Crystal record: CaGa2Al (Pnma)

The starting structure is a calculated one from the Alexandria database (agm005695676).

Structure relaxed by r2SCAN in our DFT code. Also run on that structure: the hybrid HSE06 (our DFT code). Relaxed separately: PBEsol (our DFT code) and the machine-learned potential SevenNet-0.

Computing times, on virtual CPUs of a shared AMD EPYC server
Method | k-points | One run
r2SCAN (our DFT code) | 5×9×3 | 85 s on 1 CPU
r2SCAN (VASP) | 5×9×3 | not given
PBEsol (our DFT code) | 5×9×3 | 58 s on 1 CPU
r2SCAN (our DFT code, second run) | 5×9×3 | 60 s on 1 CPU
HSE06 (our DFT code) | 5×9×3 | 2.6 min on 8 CPUs
HISS (our DFT code) | 5×9×3 | 80 s on 8 CPUs
SevenNet-0 | n/a | under 1 s on 1 CPU
One run is the wall time to compute the 16-atom cell from scratch, at fixed geometry with those k-points, plus any analysis of its bands, orbitals and charges, which differs between methods.

HSE06 tends to make a metal's bands too wide and its moments too large, so a GGA is often nearer to measurement. The density of states is a broadened average over interpolated bands, and can be 20% or more from the value at the Fermi level itself.

data_CaGa2Al
_symmetry_space_group_name_H-M 'Pnma'
_symmetry_Int_Tables_number 62
_cell_length_a 7.344
_cell_length_b 4.098
_cell_length_c 11.207
_cell_angle_alpha 90
_cell_angle_beta 90
_cell_angle_gamma 90
loop_
_atom_site_label
_atom_site_fract_x
_atom_site_fract_y
_atom_site_fract_z
Al1 0.1409 0.25 0.5588
Ca1 0.1321 0.25 0.8609
Ga1 0.0374 0.25 0.3394
Ga2 0.1882 0.25 0.1422

Property | r2SCAN | HSE06 | PBEsol | SevenNet-0
Formation energy (eV/atom) | −0.467 | n/a | −0.415 | −0.395
Volume per atom (Å³) | 21.08 | n/a | 20.67 | 21.57
Bulk modulus (GPa) | n/a | n/a | 57 | 51
Density of states within 0.4 eV of E_F (states/eV per atom) | 0.27 | 0.23 | 0.30 | n/a
Shear modulus (GPa) | n/a | n/a | 37 | 16
Debye temperature from elasticity (K) | n/a | n/a | 358 | 243
Highest phonon at Γ (cm⁻¹) | n/a | n/a | 305 | 259

It has no band gap in r2SCAN, and the states at the Fermi level are mainly Ga p. It has none in HSE06 or HISS either.

At 0 K, PBEsol finds no imaginary vibration at the zone centre.